WCu4 (R-3m)

WCu4 was built from WPd4 (R-3m) by replacing Pd by Cu.

Method
The geometry is from r2SCAN (500 eV cutoff) under symmetry constraints. Values from the hybrid HISS and the machine-learned potential PET-OMat-S follow a separate relaxation.

Computing times, on virtual CPUs of a shared AMD EPYC server
Method | k-points | One run
r2SCAN | 14×14×14 | 1.7 min on 1 CPU
r2SCAN (second run) | 14×14×14 | 62 s on 1 CPU
HISS | 11×11×11 | 48 s on 12 CPUs
PET-OMat-S | n/a | under 1 s on 1 CPU
One run is the wall time to compute the 5-atom cell from scratch, at fixed geometry with those k-points, plus any analysis of its bands, orbitals and charges, which differs between methods.

HISS tends to make a metal's bands too wide and its moments too large, so a GGA is often nearer to measurement. HISS is a doubly range-separated hybrid on PBE, with exact exchange only at middle range. The density of states is a broadened average over interpolated bands, and can be 20% or more from the value at the Fermi level itself.

Structure
The crystal is trigonal (R-3m). Its primitive cell in extended XYZ format, in Å:
5
Lattice="-1.3222 2.2901 0 1.3222 2.2901 0 -1.3222 -0.7634 -10.4934" pbc="T T T"
Cu 0 1.527 -4.246
Cu -1.322 2.29 -6.247
Cu -1.322 0.763 -8.25
Cu 0 3.053 -2.243
W 0 0 0

Stability
At 0 K, r2SCAN finds no imaginary vibration at the zone centre, though PBEsol in a DFT program finds almost no stiffness against one strain. In r2SCAN it is unstable against its elements.

Properties
Property | r2SCAN | HISS | PET-OMat-S
Formation energy (eV/atom) | 0.231 | n/a | 0.199
Volume per atom (Å³) | 12.71 | 13.03 | 13.05
Density of states at E_F (states/eV per atom) | 0.41 | 0.33 | n/a
Highest phonon at Γ (cm⁻¹) | 250 | n/a | 240

It has no band gap in r2SCAN, and the states at the Fermi level are mainly W d and Cu d. It has none in HISS either.